Relaxed structures: Cs4As3Cl3

Biaxial strain was applied to Cs4As3Cl3 in the (001) plane. Positive strain is tensile. Indices refer to the conventional cell of the ordered crystal (Cm). The atoms and the rest of the lattice relaxed, so that the only stress is the imposed one.

Cs4As3Cl3 (Cm), relaxed in PBE+D3 (CP2K):
{"group": "Cm", "cell": {"a": 10.602, "b": 9.128, "c": 9.671, "beta": 110.64}, "sites": [["As", "2a", 0.2949, 0.5, 0.2252], ["As", "4b", 0.293, 0.3492, 0.4172], ["Cl", "2a", 0.2212, 0, 0.2601], ["Cl", "4b", 0.1757, 0.2544, 0.8435], ["Cs", "2a", 0.034, 0.5, 0.554], ["Cs", "2a", 0.1386, 0, 0.564], ["Cs", "2a", 0.4191, 0, 0.0559], ["Cs", "2a", 0.4547, 0.5, 0.9175]]}

Cs4As3Cl3 (Cm), -2% biaxial strain in the (001) plane, relaxed in r2SCAN (VASP):
{"group": "Cm", "cell": {"a": 10.134, "b": 8.841, "c": 9.614, "beta": 106.87}, "sites": [["As", "2a", 0.2804, 0.5, 0.245], ["As", "4b", 0.309, 0.3481, 0.4428], ["Cl", "2a", 0.2374, 0, 0.2483], ["Cl", "4b", 0.1606, 0.2574, 0.8357], ["Cs", "2a", 0.0304, 0.5, 0.5467], ["Cs", "2a", 0.1452, 0, 0.5584], ["Cs", "2a", 0.4182, 0, 0.0074], ["Cs", "2a", 0.4495, 0.5, 0.9352]]}

Cs4As3Cl3 (Cm), -2% biaxial strain in the (001) plane, relaxed in PBEsol (VASP):
{"group": "Cm", "cell": {"a": 10.044, "b": 8.649, "c": 9.49, "beta": 107.79}, "sites": [["As", "2a", 0.28, 0.5, 0.2348], ["As", "4b", 0.3055, 0.3434, 0.4363], ["Cl", "2a", 0.2361, 0, 0.2553], ["Cl", "4b", 0.1652, 0.2559, 0.8382], ["Cs", "2a", 0.0344, 0.5, 0.5476], ["Cs", "2a", 0.1406, 0, 0.5586], ["Cs", "2a", 0.4154, 0, 0.0187], ["Cs", "2a", 0.4521, 0.5, 0.9339]]}

Cs4As3Cl3 (Cm), -2% biaxial strain in the (001) plane, relaxed in PBE+D3 (CP2K):
{"group": "Cm", "cell": {"a": 10.367, "b": 8.944, "c": 9.719, "beta": 109.53}, "sites": [["As", "2a", 0.3022, 0.5, 0.2289], ["As", "4b", 0.2996, 0.3465, 0.4196], ["Cl", "2a", 0.2187, 0, 0.2564], ["Cl", "4b", 0.1636, 0.26, 0.8443], ["Cs", "2a", 0.0341, 0.5, 0.5463], ["Cs", "2a", 0.1454, 0, 0.5706], ["Cs", "2a", 0.4239, 0, 0.0479], ["Cs", "2a", 0.4494, 0.5, 0.92]]}

Cs4As3Cl3 (Cm), -1% biaxial strain in the (001) plane, relaxed in r2SCAN (VASP):
{"group": "Cm", "cell": {"a": 10.237, "b": 8.931, "c": 9.556, "beta": 107.35}, "sites": [["As", "2a", 0.2793, 0.5, 0.245], ["As", "4b", 0.3085, 0.3495, 0.4446], ["Cl", "2a", 0.2373, 0, 0.2482], ["Cl", "4b", 0.1628, 0.2562, 0.8357], ["Cs", "2a", 0.0303, 0.5, 0.5471], ["Cs", "2a", 0.1441, 0, 0.5567], ["Cs", "2a", 0.4167, 0, 0.0088], ["Cs", "2a", 0.4498, 0.5, 0.9317]]}

Cs4As3Cl3 (Cm), -1% biaxial strain in the (001) plane, relaxed in PBEsol (VASP):
{"group": "Cm", "cell": {"a": 10.146, "b": 8.737, "c": 9.449, "beta": 108.45}, "sites": [["As", "2a", 0.2795, 0.5, 0.2341], ["As", "4b", 0.3041, 0.3449, 0.4369], ["Cl", "2a", 0.2347, 0, 0.2559], ["Cl", "4b", 0.1687, 0.2544, 0.8379], ["Cs", "2a", 0.0345, 0.5, 0.5485], ["Cs", "2a", 0.1393, 0, 0.5574], ["Cs", "2a", 0.4136, 0, 0.0232], ["Cs", "2a", 0.4527, 0.5, 0.9294]]}

Cs4As3Cl3 (Cm), -1% biaxial strain in the (001) plane, relaxed in PBE+D3 (CP2K):
{"group": "Cm", "cell": {"a": 10.472, "b": 9.035, "c": 9.671, "beta": 109.78}, "sites": [["As", "2a", 0.2971, 0.5, 0.2277], ["As", "4b", 0.2977, 0.3479, 0.4206], ["Cl", "2a", 0.2219, 0, 0.2575], ["Cl", "4b", 0.1679, 0.2578, 0.8441], ["Cs", "2a", 0.0341, 0.5, 0.5491], ["Cs", "2a", 0.1421, 0, 0.5668], ["Cs", "2a", 0.422, 0, 0.0478], ["Cs", "2a", 0.4515, 0.5, 0.9198]]}

Cs4As3Cl3 (Cm), +1% biaxial strain in the (001) plane, relaxed in r2SCAN (VASP):
{"group": "Cm", "cell": {"a": 10.446, "b": 9.111, "c": 9.497, "beta": 108.77}, "sites": [["As", "2a", 0.2776, 0.5, 0.2433], ["As", "4b", 0.3056, 0.3522, 0.445], ["Cl", "2a", 0.2347, 0, 0.2499], ["Cl", "4b", 0.1699, 0.2529, 0.8348], ["Cs", "2a", 0.0311, 0.5, 0.5497], ["Cs", "2a", 0.1413, 0, 0.5539], ["Cs", "2a", 0.4125, 0, 0.018], ["Cs", "2a", 0.4517, 0.5, 0.9237]]}

Cs4As3Cl3 (Cm), +1% biaxial strain in the (001) plane, relaxed in PBEsol (VASP):
{"group": "Cm", "cell": {"a": 10.355, "b": 8.913, "c": 9.414, "beta": 109.97}, "sites": [["As", "2a", 0.2751, 0.5, 0.2329], ["As", "4b", 0.3018, 0.3479, 0.4381], ["Cl", "2a", 0.2321, 0, 0.2578], ["Cl", "4b", 0.1764, 0.251, 0.8359], ["Cs", "2a", 0.0358, 0.5, 0.551], ["Cs", "2a", 0.1366, 0, 0.5541], ["Cs", "2a", 0.409, 0, 0.0332], ["Cs", "2a", 0.4548, 0.5, 0.9212]]}

Cs4As3Cl3 (Cm), +1% biaxial strain in the (001) plane, relaxed in PBE+D3 (CP2K):
{"group": "Cm", "cell": {"a": 10.691, "b": 9.217, "c": 9.699, "beta": 111.46}, "sites": [["As", "2a", 0.2932, 0.5, 0.2221], ["As", "4b", 0.2885, 0.3505, 0.4126], ["Cl", "2a", 0.2192, 0, 0.2631], ["Cl", "4b", 0.1832, 0.2515, 0.8423], ["Cs", "2a", 0.0341, 0.5, 0.5596], ["Cs", "2a", 0.1357, 0, 0.5623], ["Cs", "2a", 0.4165, 0, 0.0656], ["Cs", "2a", 0.458, 0.5, 0.9156]]}

Cs4As3Cl3 (Cm), +2% biaxial strain in the (001) plane, relaxed in r2SCAN (VASP):
{"group": "Cm", "cell": {"a": 10.545, "b": 9.202, "c": 9.499, "beta": 109.63}, "sites": [["As", "2a", 0.2767, 0.5, 0.242], ["As", "4b", 0.3032, 0.3535, 0.4439], ["Cl", "2a", 0.2327, 0, 0.2515], ["Cl", "4b", 0.1747, 0.251, 0.8339], ["Cs", "2a", 0.0315, 0.5, 0.5518], ["Cs", "2a", 0.1397, 0, 0.5527], ["Cs", "2a", 0.4104, 0, 0.025], ["Cs", "2a", 0.4532, 0.5, 0.9195]]}

Cs4As3Cl3 (Cm), +2% biaxial strain in the (001) plane, relaxed in PBEsol (VASP):
{"group": "Cm", "cell": {"a": 10.454, "b": 9.002, "c": 9.433, "beta": 110.9}, "sites": [["As", "2a", 0.2734, 0.5, 0.2323], ["As", "4b", 0.2986, 0.3493, 0.4374], ["Cl", "2a", 0.2295, 0, 0.2592], ["Cl", "4b", 0.1828, 0.2492, 0.8342], ["Cs", "2a", 0.0356, 0.5, 0.5534], ["Cs", "2a", 0.1344, 0, 0.5524], ["Cs", "2a", 0.4074, 0, 0.0415], ["Cs", "2a", 0.457, 0.5, 0.916]]}

Cs4As3Cl3 (Cm), +2% biaxial strain in the (001) plane, relaxed in PBE+D3 (CP2K):
{"group": "Cm", "cell": {"a": 10.793, "b": 9.309, "c": 9.689, "beta": 112.07}, "sites": [["As", "2a", 0.2895, 0.5, 0.2202], ["As", "4b", 0.2858, 0.3519, 0.4114], ["Cl", "2a", 0.2199, 0, 0.2651], ["Cl", "4b", 0.1884, 0.2494, 0.8411], ["Cs", "2a", 0.0343, 0.5, 0.5638], ["Cs", "2a", 0.133, 0, 0.5596], ["Cs", "2a", 0.4146, 0, 0.0699], ["Cs", "2a", 0.4602, 0.5, 0.9144]]}

Cs4As3Cl3 (Cm), +2% biaxial strain in the (001) plane, other dimensions held, relaxed in r2SCAN (VASP):
{"group": "Cm", "cell": {"a": 10.551, "b": 9.202, "c": 9.534, "beta": 108.34}, "sites": [["As", "2a", 0.2735, 0.5, 0.2458], ["As", "4b", 0.3043, 0.3536, 0.447], ["Cl", "2a", 0.2373, 0, 0.2512], ["Cl", "4b", 0.174, 0.2506, 0.8323], ["Cs", "2a", 0.0308, 0.5, 0.5526], ["Cs", "2a", 0.1373, 0, 0.5494], ["Cs", "2a", 0.4102, 0, 0.0171], ["Cs", "2a", 0.4543, 0.5, 0.9233]]}

Cs4As3Cl3 (Cm), +2% biaxial strain in the (001) plane, other dimensions held, relaxed in PBEsol (VASP):
{"group": "Cm", "cell": {"a": 10.457, "b": 9.002, "c": 9.451, "beta": 109.61}, "sites": [["As", "2a", 0.2698, 0.5, 0.2363], ["As", "4b", 0.3008, 0.3494, 0.4414], ["Cl", "2a", 0.2342, 0, 0.2588], ["Cl", "4b", 0.1812, 0.2488, 0.8324], ["Cs", "2a", 0.0355, 0.5, 0.5535], ["Cs", "2a", 0.1327, 0, 0.5494], ["Cs", "2a", 0.4064, 0, 0.0326], ["Cs", "2a", 0.4573, 0.5, 0.9198]]}

Cs4As3Cl3 (Cm), +2% biaxial strain in the (001) plane, other dimensions held, relaxed in PBE+D3 (CP2K):
{"group": "Cm", "cell": {"a": 10.795, "b": 9.309, "c": 9.683, "beta": 110.84}, "sites": [["As", "2a", 0.2873, 0.5, 0.2227], ["As", "4b", 0.2862, 0.3519, 0.415], ["Cl", "2a", 0.2233, 0, 0.2645], ["Cl", "4b", 0.1887, 0.249, 0.8397], ["Cs", "2a", 0.0332, 0.5, 0.5642], ["Cs", "2a", 0.1296, 0, 0.5564], ["Cs", "2a", 0.4156, 0, 0.0635], ["Cs", "2a", 0.4611, 0.5, 0.9173]]}
